Relaxed structures: GaBAsSb

Films of GaBAsSb with (11-20) faces were cut to different thicknesses. Each has the bulk's composition, and bare surfaces. Indices refer to the conventional cell of the ordered crystal (R3m). The in-plane lattice was held at the bulk's, and all atoms relaxed.

The (11-20) surface of GaBAsSb (R3m), 3.8 Å film, relaxed in LDA (GPAW):
8
Lattice="6.6776 0 0 -2.1709 6.2271 0 0 0 14.9038" pbc="T T F"
As 0.75 3.92 6.167
Sb 5.608 0.982 6.452
B -0.809 3.087 7.09
Ga 1.252 6.022 7.26
Ga 2.337 2.908 7.644
B -1.894 6.2 7.814
Sb 4.523 4.096 8.452
As 1.836 0.807 8.737

The (11-20) surface of GaBAsSb (R3m), 5.7 Å film, relaxed in LDA (GPAW):
12
Lattice="6.6776 0 0 -2.1709 6.2271 0 0 0 16.8076" pbc="T T F"
As 0.894 3.749 6.184
Sb 5.808 0.88 6.369
Ga 1.261 6.083 6.792
B -0.818 3.057 6.949
B 6.624 0.141 8.404
As 1.893 0.811 8.404
Ga 1.932 3.249 8.404
Sb 4.511 4.067 8.404
B -0.818 3.057 9.859
Ga 1.261 6.083 10.016
Sb 5.808 0.88 10.439
As 0.894 3.749 10.623

The (11-20) surface of GaBAsSb (R3m), 7.6 Å film, relaxed in LDA (GPAW):
16
Lattice="6.6776 0 0 -2.1709 6.2271 0 0 0 18.7114" pbc="T T F"
As 0.875 3.764 6.085
Sb 5.816 0.87 6.471
B -0.778 3.061 6.949
Ga 1.289 6.015 6.904
Ga 2.049 3.192 8.201
B 0.024 0.076 8.449
Sb 4.557 4.028 8.404
As 1.941 0.789 8.483
As 0.855 3.903 10.228
Sb 5.643 0.914 10.307
B -1.062 3.19 10.262
Ga 3.135 0.079 10.51
Ga 2.375 2.901 11.808
B -1.863 6.175 11.762
Sb 4.73 3.983 12.24
As 1.961 0.65 12.627
